Cubic LaPb2TaO6 from first principles

This crystal was derived from ScPb2TaO6 (Pmmm; itself made from PbTiO3 by substitution) by relaxing it anew from a structure of space group Fm-3m, then replacing Sc by La.

How was it computed?
Structure relaxed by r2SCAN in the program VASP. Relaxed separately: PBEsol (VASP).

Computing times, on virtual CPUs of a shared server
Method | k-points | One run
r2SCAN (VASP) | 7×7×7 | not given
r2SCAN (GPAW) | 7×7×7 | 7.7 min on 4 CPUs
PBEsol (VASP) | 7×7×7 | not given
rSCAN (VASP) | 7×7×7 | not given
One run is the wall time to compute the 10-atom cell from scratch, at fixed geometry with those k-points, plus any analysis of its bands, orbitals and charges, which differs between methods.

A machine-learned potential finds that this structure, once disturbed, distorts and gains at least 142 meV per atom. Spin-orbit coupling is left out of the properties listed below, though the crystal holds Pb.

Where are the atoms?
The crystal is cubic (Fm-3m). Its primitive cell in JSON:
{"lattice_angstrom": [[0.0, 4.3097, 4.3097], [4.3097, 0.0, 4.3097], [4.3097, 4.3097, 0.0]], "species": ["O", "O", "O", "O", "O", "O", "La", "Ta", "Pb", "Pb"], "fractional": [[0.2702, 0.2702, 0.7298], [0.7298, 0.7298, 0.2702], [0.7298, 0.2702, 0.7298], [0.2702, 0.7298, 0.2702], [0.2702, 0.7298, 0.7298], [0.7298, 0.2702, 0.2702], [0.0, 0.0, 0.0], [0.5, 0.5, 0.5], [0.25, 0.25, 0.25], [0.75, 0.75, 0.75]]}

What does the calculation predict?
Property | Method and value
Band gap (eV) | r2SCAN gives 2.07, PBEsol gives 1.56
Formation energy (eV/atom) | r2SCAN gives −2.419, PBEsol gives −2.244
Volume per atom (Å³) | r2SCAN gives 16.01, PBEsol gives 15.79
Harmonic-mean electron mass (m_e) | r2SCAN gives 0.306, PBEsol gives 0.278

In r2SCAN the gap is direct; the valence edge is mainly O p; the conduction edge is mainly Pb p.

What is known of its stability?
At 0 K, the machine-learned potential SevenNet-0 finds it unstable, with imaginary vibration at the zone centre (down to 210i cm⁻¹).